Relaxed structures: Sn3SiS4Se4

Biaxial strain was applied to Sn3SiS4Se4 in the (100) plane. Positive strain is tensile. Indices refer to the conventional cell of the ordered crystal (P2/m). The atoms and the rest of the lattice relaxed, so that the only stress is the imposed one.

Sn3SiS4Se4 (P2/m), relaxed in HSE06+D3 (VASP):
{"group": "P2/m", "cell": {"a": 6.323, "b": 3.648, "c": 12.56, "beta": 91.01}, "sites": [["S", "2m", 0.2183, 0, 0.5947], ["S", "2n", 0.1975, 0.5, 0.8476], ["Se", "2m", 0.2403, 0, 0.0666], ["Se", "2n", 0.2712, 0.5, 0.3385], ["Si", "1b", 0, 0.5, 0], ["Sn", "1f", 0, 0.5, 0.5], ["Sn", "2m", 0.0245, 0, 0.2441]]}

Sn3SiS4Se4 (P2/m), -0.75% biaxial strain in the (100) plane, relaxed in HSE06+D3 (VASP):
{"group": "P2/m", "cell": {"a": 6.356, "b": 3.621, "c": 12.466, "beta": 91.13}, "sites": [["S", "2m", 0.2181, 0, 0.5953], ["S", "2n", 0.1965, 0.5, 0.8473], ["Se", "2m", 0.2406, 0, 0.0664], ["Se", "2n", 0.2728, 0.5, 0.3394], ["Si", "1b", 0, 0.5, 0], ["Sn", "1f", 0, 0.5, 0.5], ["Sn", "2m", 0.0262, 0, 0.2444]]}

Sn3SiS4Se4 (P2/m), -0.75% biaxial strain in the (100) plane, relaxed in rev-vdW-DF2 (VASP):
{"group": "P2/m", "cell": {"a": 6.117, "b": 3.662, "c": 12.622, "beta": 90.37}, "sites": [["S", "2m", 0.2375, 0, 0.5914], ["S", "2n", 0.2187, 0.5, 0.8481], ["Se", "2m", 0.2509, 0, 0.0676], ["Se", "2n", 0.2806, 0.5, 0.3352], ["Si", "1b", 0, 0.5, 0], ["Sn", "1f", 0, 0.5, 0.5], ["Sn", "2m", 0.0139, 0, 0.2445]]}

Sn3SiS4Se4 (P2/m), -0.75% biaxial strain in the (100) plane, relaxed in r2SCAN+D3(BJ) (VASP):
{"group": "P2/m", "cell": {"a": 6.194, "b": 3.633, "c": 12.524, "beta": 90.69}, "sites": [["S", "2m", 0.2289, 0, 0.5928], ["S", "2n", 0.2095, 0.5, 0.8472], ["Se", "2m", 0.2458, 0, 0.0677], ["Se", "2n", 0.276, 0.5, 0.3367], ["Si", "1b", 0, 0.5, 0], ["Sn", "1f", 0, 0.5, 0.5], ["Sn", "2m", 0.0184, 0, 0.2446]]}

Sn3SiS4Se4 (P2/m), +0.75% biaxial strain in the (100) plane, relaxed in HSE06+D3 (VASP):
{"group": "P2/m", "cell": {"a": 6.287, "b": 3.676, "c": 12.654, "beta": 90.83}, "sites": [["S", "2m", 0.2186, 0, 0.5941], ["S", "2n", 0.1984, 0.5, 0.8478], ["Se", "2m", 0.2402, 0, 0.0666], ["Se", "2n", 0.27, 0.5, 0.3376], ["Si", "1b", 0, 0.5, 0], ["Sn", "1f", 0, 0.5, 0.5], ["Sn", "2m", 0.023, 0, 0.2438]]}

Sn3SiS4Se4 (P2/m), +0.75% biaxial strain in the (100) plane, relaxed in rev-vdW-DF2 (VASP):
{"group": "P2/m", "cell": {"a": 6.032, "b": 3.717, "c": 12.813, "beta": 90.3}, "sites": [["S", "2m", 0.2386, 0, 0.5908], ["S", "2n", 0.2211, 0.5, 0.8489], ["Se", "2m", 0.2517, 0, 0.068], ["Se", "2n", 0.2794, 0.5, 0.3341], ["Si", "1b", 0, 0.5, 0], ["Sn", "1f", 0, 0.5, 0.5], ["Sn", "2m", 0.0115, 0, 0.244]]}

Sn3SiS4Se4 (P2/m), +0.75% biaxial strain in the (100) plane, relaxed in r2SCAN+D3(BJ) (VASP):
{"group": "P2/m", "cell": {"a": 6.123, "b": 3.688, "c": 12.713, "beta": 90.54}, "sites": [["S", "2m", 0.2294, 0, 0.5919], ["S", "2n", 0.2112, 0.5, 0.8479], ["Se", "2m", 0.2459, 0, 0.0679], ["Se", "2n", 0.274, 0.5, 0.3355], ["Si", "1b", 0, 0.5, 0], ["Sn", "1f", 0, 0.5, 0.5], ["Sn", "2m", 0.0159, 0, 0.2441]]}

Sn3SiS4Se4 (P2/m), +1.5% biaxial strain in the (100) plane, relaxed in HSE06+D3 (VASP):
{"group": "P2/m", "cell": {"a": 6.251, "b": 3.703, "c": 12.748, "beta": 90.78}, "sites": [["S", "2m", 0.2188, 0, 0.5936], ["S", "2n", 0.1993, 0.5, 0.8482], ["Se", "2m", 0.2401, 0, 0.0668], ["Se", "2n", 0.2687, 0.5, 0.3369], ["Si", "1b", 0, 0.5, 0], ["Sn", "1f", 0, 0.5, 0.5], ["Sn", "2m", 0.0215, 0, 0.2436]]}

Sn3SiS4Se4 (P2/m), +1.5% biaxial strain in the (100) plane, relaxed in rev-vdW-DF2 (VASP):
{"group": "P2/m", "cell": {"a": 5.986, "b": 3.745, "c": 12.908, "beta": 90.25}, "sites": [["S", "2m", 0.2393, 0, 0.5904], ["S", "2n", 0.2224, 0.5, 0.8493], ["Se", "2m", 0.2523, 0, 0.0681], ["Se", "2n", 0.2791, 0.5, 0.3335], ["Si", "1b", 0, 0.5, 0], ["Sn", "1f", 0, 0.5, 0.5], ["Sn", "2m", 0.0104, 0, 0.2437]]}

Sn3SiS4Se4 (P2/m), +1.5% biaxial strain in the (100) plane, relaxed in r2SCAN+D3(BJ) (VASP):
{"group": "P2/m", "cell": {"a": 6.087, "b": 3.716, "c": 12.807, "beta": 90.52}, "sites": [["S", "2m", 0.2296, 0, 0.5917], ["S", "2n", 0.212, 0.5, 0.8482], ["Se", "2m", 0.2461, 0, 0.0682], ["Se", "2n", 0.2731, 0.5, 0.335], ["Si", "1b", 0, 0.5, 0], ["Sn", "1f", 0, 0.5, 0.5], ["Sn", "2m", 0.0149, 0, 0.2438]]}

Sn3SiS4Se4 (P2/m), +1.5% biaxial strain in the (100) plane, other dimensions held, relaxed in HSE06+D3 (VASP):
{"group": "P2/m", "cell": {"a": 6.321, "b": 3.703, "c": 12.748, "beta": 91.06}, "sites": [["S", "2m", 0.2156, 0, 0.5945], ["S", "2n", 0.1956, 0.5, 0.8484], ["Se", "2m", 0.2384, 0, 0.0669], ["Se", "2n", 0.2673, 0.5, 0.338], ["Si", "1b", 0, 0.5, 0], ["Sn", "1f", 0, 0.5, 0.5], ["Sn", "2m", 0.0234, 0, 0.2436]]}

Sn3SiS4Se4 (P2/m), +1.5% biaxial strain in the (100) plane, other dimensions held, relaxed in rev-vdW-DF2 (VASP):
{"group": "P2/m", "cell": {"a": 6.076, "b": 3.745, "c": 12.908, "beta": 90.34}, "sites": [["S", "2m", 0.2346, 0, 0.5913], ["S", "2n", 0.2168, 0.5, 0.849], ["Se", "2m", 0.2502, 0, 0.0676], ["Se", "2n", 0.2775, 0.5, 0.3344], ["Si", "1b", 0, 0.5, 0], ["Sn", "1f", 0, 0.5, 0.5], ["Sn", "2m", 0.0138, 0, 0.2437]]}

Sn3SiS4Se4 (P2/m), +1.5% biaxial strain in the (100) plane, other dimensions held, relaxed in r2SCAN+D3(BJ) (VASP):
{"group": "P2/m", "cell": {"a": 6.159, "b": 3.716, "c": 12.807, "beta": 90.67}, "sites": [["S", "2m", 0.2261, 0, 0.5924], ["S", "2n", 0.2077, 0.5, 0.8481], ["Se", "2m", 0.2445, 0, 0.0679], ["Se", "2n", 0.272, 0.5, 0.3358], ["Si", "1b", 0, 0.5, 0], ["Sn", "1f", 0, 0.5, 0.5], ["Sn", "2m", 0.0174, 0, 0.2438]]}
